WFeP8 (P-31c)

The starting structure is that of WNiP8 (P-31c), with Ni replaced by Fe.

Method
VASP relaxed the atoms and the lattice in PBE, with PBE PAW potentials (P, Fe_pv, W_sv), a 520 eV cutoff, Gaussian smearing of 0.1 eV and 5×5×3 k-points along the computed cell's own vectors. The spins are collinear and spin–orbit coupling is left out, so no moment has an orbital part. An atom's moment is the part within a sphere round it, so the atoms' moments needn't add up to the cell's.

Computing times, on virtual CPUs of a shared server
Method | k-points | Work | Runs | Total CPU time
PBE (VASP) | 5×5×3 | 1 cell of 20 atoms, relaxed | 3 | 39 min
A total includes any relaxation, mostly from another method's geometry, and further runs for band edges, spin states, other properties or references, whose cells and meshes can differ.

The PBE formation energy is against the pure elements, each relaxed by the same method, and has no fitted corrections. In a test on known compounds, such values lay typically 0.05 eV per atom from measured enthalpies, and over 0.18 in one case of ten. It doesn't show whether the crystal is stable against other compounds.

Structure
The crystal is trigonal (P-31c). Its 20-atom cell in JSON:
{"lattice_angstrom": [[6.1827, 0.0, 0.0], [-3.0914, 5.3544, 0.0], [0.0, 0.0, 8.7643]], "species": ["P", "P", "P", "P", "P", "P", "P", "P", "P", "P", "P", "P", "P", "P", "P", "P", "Fe", "Fe", "W", "W"], "fractional": [[0.6667, 0.3333, 0.5346], [0.3333, 0.6667, 0.4654], [0.6667, 0.3333, 0.9654], [0.3333, 0.6667, 0.0346], [0.7291, 0.0421, 0.6483], [0.2709, 0.9579, 0.3517], [0.9579, 0.687, 0.6483], [0.7291, 0.687, 0.8517], [0.0421, 0.313, 0.3517], [0.2709, 0.313, 0.1483], [0.313, 0.2709, 0.6483], [0.9579, 0.2709, 0.8517], [0.687, 0.7291, 0.3517], [0.0421, 0.7291, 0.1483], [0.313, 0.0421, 0.8517], [0.687, 0.9579, 0.1483], [0.0, 0.0, 0.5], [0.0, 0.0, 0.0], [0.3333, 0.6667, 0.75], [0.6667, 0.3333, 0.25]]}

Spin moments in μB, in the same order of atoms:
PBE: 0.00 0.00 0.00 0.00 0.00 0.00 0.00 0.00 0.00 0.00 0.00 0.00 0.00 0.00 0.00 0.00 0.00 0.00 0.00 0.00

Results
Net spin moment of the 20-atom cell: PBE gives 0.00 μB
Formation energy: PBE gives −0.301 eV/atom
Volume: PBE gives 14.51 Å³ per atom

In PBE the state given has no atom with a moment of 0.1 μB or more, and no gap or one of under 0.1 eV. Its spins started with sizes of 3 μB on Fe. The crystal was first relaxed from a start with parallel spins, and one other pattern of signs was then tried at that geometry. That ended with much the same moments as the first. An order that wasn't tried may lie lower. The relaxation kept the symmetry of the atoms and their starting spins. Any distortions of under 0.02 Å were then averaged out.